Relaxed structures: Cd2ZnSe3

In Cd2ZnSe3, one Se atom in 18 (next to 3 Cd and 1 Zn) was replaced by S, As or Te. All runs used one cell of 36 atoms, in which the atoms and the lattice relaxed.

Cd2ZnSe3 (P31m), relaxed in r2SCAN:
{"group": "P31m", "cell": {"a": 7.304, "c": 6.929}, "sites": [["Cd", "1a", 0, 0, 0.9981], ["Cd", "3c", 0, 0.6597, 0.5039], ["Se", "1a", 0, 0, 0.3815], ["Se", "2b", "1/3", "2/3", 0.3533], ["Se", "3c", 0, 0.6468, 0.8865], ["Zn", "2b", "1/3", "2/3", 0.9989]]}

Cd2ZnSe3 (P31m), relaxed in PBEsol:
{"group": "P31m", "cell": {"a": 7.249, "c": 6.875}, "sites": [["Cd", "1a", 0, 0, 0.002], ["Cd", "3c", 0, 0.34, 0.4959], ["Se", "1a", 0, 0, 0.6189], ["Se", "2b", "1/3", "2/3", 0.6461], ["Se", "3c", 0, 0.3525, 0.1136], ["Zn", "2b", "1/3", "2/3", 0.0015]]}

Cd2ZnSe3 (P31m), relaxed in r2SCAN+D3(BJ)-ATM:
{"group": "P31m", "cell": {"a": 7.271, "c": 6.904}, "sites": [["Cd", "1a", 0, 0, 0.0022], ["Cd", "3c", 0, 0.3403, 0.4957], ["Se", "1a", 0, 0, 0.6187], ["Se", "2b", "1/3", "2/3", 0.647], ["Se", "3c", 0, 0.3533, 0.1134], ["Zn", "2b", "1/3", "2/3", 0.0012]]}

S substituting for Se (next to 3 Cd and 1 Zn) in Cd2ZnSe3 (P31m), 1 in 18, relaxed in r2SCAN:
{"group": "R3", "cell": {"a": 12.626, "c": 20.718}, "sites": [["Cd", "9b", 0.001, 0.6674, 0.6676], ["Cd", "9b", 0.2139, 0.1034, 0.1676], ["Cd", "9b", 0.2192, 0.106, 0.4976], ["Cd", "9b", 0.22, 0.1069, 0.8322], ["S", "3a", 0, 0, 0.2154], ["Se", "3a", 0, 0, 0.5488], ["Se", "3a", 0, 0, 0.8826], ["Se", "9b", 0.0003, 0.3329, 0.2154], ["Se", "9b", 0.0004, 0.6681, 0.2061], ["Se", "9b", 0.2143, 0.0974, 0.3697], ["Se", "9b", 0.2149, 0.0972, 0.0392], ["Se", "9b", 0.2156, 0.0978, 0.7046], ["Zn", "3a", 0, 0, 0.0007], ["Zn", "3a", 0, 0, 0.3285], ["Zn", "3a", 0, 0, 0.6672], ["Zn", "9b", 0.0003, 0.3336, 0.6672]]}

S substituting for Se (next to 3 Cd and 1 Zn) in Cd2ZnSe3 (P31m), 1 in 18, relaxed in PBEsol:
{"group": "R3", "cell": {"a": 12.529, "c": 20.559}, "sites": [["Cd", "9b", 0.001, 0.6674, 0.001], ["Cd", "9b", 0.2138, 0.1035, 0.5009], ["Cd", "9b", 0.2192, 0.1062, 0.8309], ["Cd", "9b", 0.2201, 0.107, 0.1655], ["S", "3a", 0, 0, 0.5484], ["Se", "3a", 0, 0, 0.2157], ["Se", "3a", 0, 0, 0.882], ["Se", "9b", 0.0003, 0.3328, 0.5485], ["Se", "9b", 0.0004, 0.668, 0.5395], ["Se", "9b", 0.2144, 0.0978, 0.7031], ["Se", "9b", 0.2151, 0.0977, 0.3726], ["Se", "9b", 0.2158, 0.4508, 0.7046], ["Zn", "3a", 0, 0, 0.0008], ["Zn", "3a", 0, 0, 0.3342], ["Zn", "3a", 0, 0, 0.6618], ["Zn", "9b", 0.0004, 0.3336, 0.0007]]}

S substituting for Se (next to 3 Cd and 1 Zn) in Cd2ZnSe3 (P31m), 1 in 18, relaxed in r2SCAN+D3(BJ)-ATM:
{"group": "R3", "cell": {"a": 12.569, "c": 20.642}, "sites": [["Cd", "9b", 0.0011, 0.6675, 0.6677], ["Cd", "9b", 0.2139, 0.1033, 0.1675], ["Cd", "9b", 0.2191, 0.106, 0.4975], ["Cd", "9b", 0.22, 0.1069, 0.8321], ["S", "3a", 0, 0, 0.2154], ["Se", "3a", 0, 0, 0.5489], ["Se", "3a", 0, 0, 0.8827], ["Se", "9b", 0.0003, 0.3329, 0.2155], ["Se", "9b", 0.0005, 0.6681, 0.2061], ["Se", "9b", 0.2142, 0.0973, 0.3696], ["Se", "9b", 0.2149, 0.0971, 0.0392], ["Se", "9b", 0.2156, 0.0978, 0.7046], ["Zn", "3a", 0, 0, 0.0008], ["Zn", "3a", 0, 0, 0.3285], ["Zn", "3a", 0, 0, 0.6673], ["Zn", "9b", 0.0003, 0.3335, 0.6672]]}

As substituting for Se (next to 3 Cd and 1 Zn) in Cd2ZnSe3 (P31m), 1 in 18, spin-polarized, relaxed in r2SCAN:
{"group": "R3", "cell": {"a": 12.608, "c": 20.904}, "sites": [["As", "3a", 0, 0, 0.5516], ["Cd", "9b", 0.0022, 0.6677, 0.3336], ["Cd", "9b", 0.2131, 0.1035, 0.497], ["Cd", "9b", 0.219, 0.4463, 0.8312], ["Cd", "9b", 0.2195, 0.4457, 0.5], ["Se", "3a", 0, 0, 0.2148], ["Se", "3a", 0, 0, 0.8831], ["Se", "9b", 0.0001, 0.665, 0.873], ["Se", "9b", 0.0027, 0.3343, 0.2158], ["Se", "9b", 0.2151, 0.4509, 0.3733], ["Se", "9b", 0.2153, 0.4505, 0.7044], ["Se", "9b", 0.2158, 0.4507, 0.0367], ["Zn", "3a", 0, 0, 0.0006], ["Zn", "3a", 0, 0, 0.3325], ["Zn", "3a", 0, 0, 0.6663], ["Zn", "9b", 0.0014, 0.3338, 0.3336]]}

As substituting for Se (next to 3 Cd and 1 Zn) in Cd2ZnSe3 (P31m), 1 in 18, spin-polarized, relaxed in PBEsol:
{"group": "R3", "cell": {"a": 12.509, "c": 20.735}, "sites": [["As", "3a", 0, 0, 0.5514], ["Cd", "9b", 0.0022, 0.6678, 0.3336], ["Cd", "9b", 0.2124, 0.1031, 0.4971], ["Cd", "9b", 0.2191, 0.4462, 0.8311], ["Cd", "9b", 0.2194, 0.4453, 0.5001], ["Se", "3a", 0, 0, 0.2147], ["Se", "3a", 0, 0, 0.8828], ["Se", "9b", 0.0002, 0.6648, 0.8731], ["Se", "9b", 0.0026, 0.3339, 0.2156], ["Se", "9b", 0.2155, 0.4507, 0.3734], ["Se", "9b", 0.2155, 0.4502, 0.7044], ["Se", "9b", 0.216, 0.4503, 0.0369], ["Zn", "3a", 0, 0, 0.0006], ["Zn", "3a", 0, 0, 0.3328], ["Zn", "3a", 0, 0, 0.6663], ["Zn", "9b", 0.0014, 0.3337, 0.3336]]}

As substituting for Se (next to 3 Cd and 1 Zn) in Cd2ZnSe3 (P31m), 1 in 18, spin-polarized, relaxed in r2SCAN+D3(BJ)-ATM:
{"group": "R3", "cell": {"a": 12.55, "c": 20.828}, "sites": [["As", "3a", 0, 0, 0.5518], ["Cd", "9b", 0.0023, 0.6677, 0.3337], ["Cd", "9b", 0.2129, 0.1034, 0.4967], ["Cd", "9b", 0.2189, 0.4462, 0.8311], ["Cd", "9b", 0.2194, 0.4457, 0.5], ["Se", "3a", 0, 0, 0.2149], ["Se", "3a", 0, 0, 0.8832], ["Se", "9b", 0.0001, 0.6648, 0.8731], ["Se", "9b", 0.0029, 0.3343, 0.2159], ["Se", "9b", 0.2151, 0.451, 0.3734], ["Se", "9b", 0.2153, 0.4505, 0.7044], ["Se", "9b", 0.2158, 0.4506, 0.0366], ["Zn", "3a", 0, 0, 0.0007], ["Zn", "3a", 0, 0, 0.3325], ["Zn", "3a", 0, 0, 0.6665], ["Zn", "9b", 0.0015, 0.3339, 0.3336]]}

Te substituting for Se (next to 3 Cd and 1 Zn) in Cd2ZnSe3 (P31m), 1 in 18, relaxed in r2SCAN:
{"group": "R3", "cell": {"a": 12.694, "c": 20.902}, "sites": [["Cd", "9b", 0.0001, 0.6683, 0.3335], ["Cd", "9b", 0.2154, 0.4373, 0.8286], ["Cd", "9b", 0.2194, 0.4454, 0.1672], ["Cd", "9b", 0.2196, 0.447, 0.4983], ["Se", "3a", 0, 0, 0.549], ["Se", "3a", 0, 0, 0.8817], ["Se", "9b", 0.0014, 0.334, 0.5492], ["Se", "9b", 0.0023, 0.6681, 0.5397], ["Se", "9b", 0.2144, 0.4492, 0.0403], ["Se", "9b", 0.2155, 0.4499, 0.7024], ["Se", "9b", 0.2156, 0.451, 0.371], ["Te", "3a", 0, 0, 0.2159], ["Zn", "3a", 0, 0, 0.341], ["Zn", "3a", 0, 0, 0.6666], ["Zn", "3a", 0, 0, 0.9999], ["Zn", "9b", 0.0002, 0.3329, 0.3335]]}

Te substituting for Se (next to 3 Cd and 1 Zn) in Cd2ZnSe3 (P31m), 1 in 18, relaxed in PBEsol:
{"group": "R3", "cell": {"a": 12.597, "c": 20.735}, "sites": [["Cd", "9b", 0.0002, 0.6683, 0.6669], ["Cd", "9b", 0.2155, 0.4375, 0.1619], ["Cd", "9b", 0.2195, 0.4453, 0.5004], ["Cd", "9b", 0.2197, 0.447, 0.8316], ["Se", "3a", 0, 0, 0.215], ["Se", "3a", 0, 0, 0.8821], ["Se", "9b", 0.0013, 0.334, 0.8823], ["Se", "9b", 0.0022, 0.6679, 0.8731], ["Se", "9b", 0.2147, 0.449, 0.3736], ["Se", "9b", 0.2157, 0.4496, 0.0357], ["Se", "9b", 0.2158, 0.4507, 0.7044], ["Te", "3a", 0, 0, 0.5492], ["Zn", "3a", 0, 0, 0.0001], ["Zn", "3a", 0, 0, 0.3334], ["Zn", "3a", 0, 0, 0.6746], ["Zn", "9b", 0.0002, 0.3328, 0.6669]]}

Te substituting for Se (next to 3 Cd and 1 Zn) in Cd2ZnSe3 (P31m), 1 in 18, relaxed in r2SCAN+D3(BJ)-ATM:
{"group": "R3", "cell": {"a": 12.636, "c": 20.825}, "sites": [["Cd", "9b", 0.0001, 0.6684, 0.6669], ["Cd", "9b", 0.2154, 0.4373, 0.1617], ["Cd", "9b", 0.2193, 0.4453, 0.5005], ["Cd", "9b", 0.2195, 0.4471, 0.8315], ["Se", "3a", 0, 0, 0.2152], ["Se", "3a", 0, 0, 0.8825], ["Se", "9b", 0.0014, 0.3341, 0.8826], ["Se", "9b", 0.0024, 0.6681, 0.8731], ["Se", "9b", 0.2143, 0.4492, 0.3737], ["Se", "9b", 0.2155, 0.4499, 0.0356], ["Se", "9b", 0.2155, 0.451, 0.7043], ["Te", "3a", 0, 0, 0.5493], ["Zn", "3a", 0, 0, 0.3332], ["Zn", "3a", 0, 0, 0.6745], ["Zn", "3a", 0, 0, 0], ["Zn", "9b", 0.0001, 0.3329, 0.6668]]}
